Relaxed structures: TiAs

Biaxial strain was applied to TiAs in the (0001) plane. Positive strain is tensile. The atoms and the rest of the lattice relaxed, so that the only stress is the imposed one.

TiAs (P-6m2), spin-polarized, relaxed in AM05 (VASP):
{"group": "P-6m2", "cell": {"a": 3.424, "c": 3.339}, "sites": [["As", "1b", 0, 0, 0.5], ["Ti", "1e", "2/3", "1/3", 0]]}

TiAs (P-6m2), spin-polarized, relaxed in TPSS (VASP):
{"group": "P-6m2", "cell": {"a": 3.464, "c": 3.369}, "sites": [["As", "1b", 0, 0, 0.5], ["Ti", "1e", "2/3", "1/3", 0]]}

TiAs (P-6m2), spin-polarized, relaxed in HSE12s (our DFT code):
{"group": "P-6m2", "cell": {"a": 3.455, "c": 3.336}, "sites": [["As", "1b", 0, 0, 0.5], ["Ti", "1e", "2/3", "1/3", 0]]}

TiAs (P-6m2), spin-polarized, relaxed in LDA (CP2K):
{"group": "P-6m2", "cell": {"a": 3.401, "c": 3.306}, "sites": [["As", "1b", 0, 0, 0.5], ["Ti", "1e", "2/3", "1/3", 0]]}

TiAs (P-6m2), -1% biaxial strain in the (0001) plane, spin-polarized, relaxed in r2SCAN (our DFT code):
{"group": "P-6m2", "cell": {"a": 3.45, "c": 3.365}, "sites": [["As", "1b", 0, 0, 0.5], ["Ti", "1e", "2/3", "1/3", 0]]}

TiAs (P-6m2), -1% biaxial strain in the (0001) plane, spin-polarized, relaxed in PBEsol (our DFT code):
{"group": "P-6m2", "cell": {"a": 3.396, "c": 3.359}, "sites": [["As", "1b", 0, 0, 0.5], ["Ti", "1e", "2/3", "1/3", 0]]}

TiAs (P-6m2), -1% biaxial strain in the (0001) plane, spin-polarized, relaxed in AM05 (VASP):
{"group": "P-6m2", "cell": {"a": 3.389, "c": 3.366}, "sites": [["As", "1b", 0, 0, 0.5], ["Ti", "1e", "2/3", "1/3", 0]]}

TiAs (P-6m2), -1% biaxial strain in the (0001) plane, spin-polarized, relaxed in TPSS (VASP):
{"group": "P-6m2", "cell": {"a": 3.429, "c": 3.393}, "sites": [["As", "1b", 0, 0, 0.5], ["Ti", "1e", "2/3", "1/3", 0]]}

TiAs (P-6m2), -1% biaxial strain in the (0001) plane, spin-polarized, relaxed in HSE06 (our DFT code):
{"group": "P-6m2", "cell": {"a": 3.425, "c": 3.358}, "sites": [["As", "1b", 0, 0, 0.5], ["Ti", "1e", "2/3", "1/3", 0]]}

TiAs (P-6m2), -1% biaxial strain in the (0001) plane, spin-polarized, relaxed in HSE12s (our DFT code):
{"group": "P-6m2", "cell": {"a": 3.421, "c": 3.354}, "sites": [["As", "1b", 0, 0, 0.5], ["Ti", "1e", "2/3", "1/3", 0]]}

TiAs (P-6m2), -1% biaxial strain in the (0001) plane, spin-polarized, relaxed in LDA (CP2K):
{"group": "P-6m2", "cell": {"a": 3.366, "c": 3.333}, "sites": [["As", "1b", 0, 0, 0.5], ["Ti", "1e", "2/3", "1/3", 0]]}

TiAs (P-6m2), -2% biaxial strain in the (0001) plane, spin-polarized, relaxed in r2SCAN (our DFT code):
{"group": "P-6m2", "cell": {"a": 3.415, "c": 3.386}, "sites": [["As", "1b", 0, 0, 0.5], ["Ti", "1e", "2/3", "1/3", 0]]}

TiAs (P-6m2), -2% biaxial strain in the (0001) plane, spin-polarized, relaxed in PBEsol (our DFT code):
{"group": "P-6m2", "cell": {"a": 3.362, "c": 3.385}, "sites": [["As", "1b", 0, 0, 0.5], ["Ti", "1e", "2/3", "1/3", 0]]}

TiAs (P-6m2), -2% biaxial strain in the (0001) plane, spin-polarized, relaxed in AM05 (VASP):
{"group": "P-6m2", "cell": {"a": 3.355, "c": 3.394}, "sites": [["As", "1b", 0, 0, 0.5], ["Ti", "1e", "2/3", "1/3", 0]]}

TiAs (P-6m2), -2% biaxial strain in the (0001) plane, spin-polarized, relaxed in TPSS (VASP):
{"group": "P-6m2", "cell": {"a": 3.395, "c": 3.416}, "sites": [["As", "1b", 0, 0, 0.5], ["Ti", "1e", "2/3", "1/3", 0]]}

TiAs (P-6m2), -2% biaxial strain in the (0001) plane, spin-polarized, relaxed in HSE06 (our DFT code):
{"group": "P-6m2", "cell": {"a": 3.39, "c": 3.377}, "sites": [["As", "1b", 0, 0, 0.5], ["Ti", "1e", "2/3", "1/3", 0]]}

TiAs (P-6m2), -2% biaxial strain in the (0001) plane, spin-polarized, relaxed in HSE12s (our DFT code):
{"group": "P-6m2", "cell": {"a": 3.387, "c": 3.372}, "sites": [["As", "1b", 0, 0, 0.5], ["Ti", "1e", "2/3", "1/3", 0]]}

TiAs (P-6m2), -2% biaxial strain in the (0001) plane, spin-polarized, relaxed in LDA (CP2K):
{"group": "P-6m2", "cell": {"a": 3.332, "c": 3.361}, "sites": [["As", "1b", 0, 0, 0.5], ["Ti", "1e", "2/3", "1/3", 0]]}

TiAs (P-6m2), -3% biaxial strain in the (0001) plane, spin-polarized, relaxed in r2SCAN (our DFT code):
{"group": "P-6m2", "cell": {"a": 3.38, "c": 3.407}, "sites": [["As", "1b", 0, 0, 0.5], ["Ti", "1e", "2/3", "1/3", 0]]}

TiAs (P-6m2), -3% biaxial strain in the (0001) plane, spin-polarized, relaxed in PBEsol (our DFT code):
{"group": "P-6m2", "cell": {"a": 3.328, "c": 3.412}, "sites": [["As", "1b", 0, 0, 0.5], ["Ti", "1e", "2/3", "1/3", 0]]}

TiAs (P-6m2), -3% biaxial strain in the (0001) plane, spin-polarized, relaxed in AM05 (VASP):
{"group": "P-6m2", "cell": {"a": 3.321, "c": 3.425}, "sites": [["As", "1b", 0, 0, 0.5], ["Ti", "1e", "2/3", "1/3", 0]]}

TiAs (P-6m2), -3% biaxial strain in the (0001) plane, spin-polarized, relaxed in TPSS (VASP):
{"group": "P-6m2", "cell": {"a": 3.36, "c": 3.441}, "sites": [["As", "1b", 0, 0, 0.5], ["Ti", "1e", "2/3", "1/3", 0]]}

TiAs (P-6m2), -3% biaxial strain in the (0001) plane, spin-polarized, relaxed in HSE06 (our DFT code):
{"group": "P-6m2", "cell": {"a": 3.355, "c": 3.398}, "sites": [["As", "1b", 0, 0, 0.5], ["Ti", "1e", "2/3", "1/3", 0]]}

TiAs (P-6m2), -3% biaxial strain in the (0001) plane, spin-polarized, relaxed in HSE12s (our DFT code):
{"group": "P-6m2", "cell": {"a": 3.352, "c": 3.392}, "sites": [["As", "1b", 0, 0, 0.5], ["Ti", "1e", "2/3", "1/3", 0]]}

TiAs (P-6m2), -3% biaxial strain in the (0001) plane, spin-polarized, relaxed in LDA (CP2K):
{"group": "P-6m2", "cell": {"a": 3.298, "c": 3.391}, "sites": [["As", "1b", 0, 0, 0.5], ["Ti", "1e", "2/3", "1/3", 0]]}

TiAs (P-6m2), -3% biaxial strain in the (0001) plane, other dimensions held, spin-polarized, relaxed in r2SCAN (our DFT code):
{"group": "P-6m2", "cell": {"a": 3.38, "c": 3.343}, "sites": [["As", "1b", 0, 0, 0.5], ["Ti", "1e", "2/3", "1/3", 0]]}

TiAs (P-6m2), -3% biaxial strain in the (0001) plane, other dimensions held, spin-polarized, relaxed in PBEsol (our DFT code):
{"group": "P-6m2", "cell": {"a": 3.328, "c": 3.333}, "sites": [["As", "1b", 0, 0, 0.5], ["Ti", "1e", "2/3", "1/3", 0]]}

TiAs (P-6m2), -3% biaxial strain in the (0001) plane, other dimensions held, spin-polarized, relaxed in AM05 (VASP):
{"group": "P-6m2", "cell": {"a": 3.321, "c": 3.339}, "sites": [["As", "1b", 0, 0, 0.5], ["Ti", "1e", "2/3", "1/3", 0]]}

TiAs (P-6m2), -3% biaxial strain in the (0001) plane, other dimensions held, spin-polarized, relaxed in TPSS (VASP):
{"group": "P-6m2", "cell": {"a": 3.36, "c": 3.369}, "sites": [["As", "1b", 0, 0, 0.5], ["Ti", "1e", "2/3", "1/3", 0]]}

TiAs (P-6m2), -3% biaxial strain in the (0001) plane, other dimensions held, spin-polarized, relaxed in HSE06 (our DFT code):
{"group": "P-6m2", "cell": {"a": 3.355, "c": 3.338}, "sites": [["As", "1b", 0, 0, 0.5], ["Ti", "1e", "2/3", "1/3", 0]]}

TiAs (P-6m2), -3% biaxial strain in the (0001) plane, other dimensions held, spin-polarized, relaxed in HSE12s (our DFT code):
{"group": "P-6m2", "cell": {"a": 3.352, "c": 3.335}, "sites": [["As", "1b", 0, 0, 0.5], ["Ti", "1e", "2/3", "1/3", 0]]}

TiAs (P-6m2), -3% biaxial strain in the (0001) plane, other dimensions held, spin-polarized, relaxed in LDA (CP2K):
{"group": "P-6m2", "cell": {"a": 3.298, "c": 3.306}, "sites": [["As", "1b", 0, 0, 0.5], ["Ti", "1e", "2/3", "1/3", 0]]}
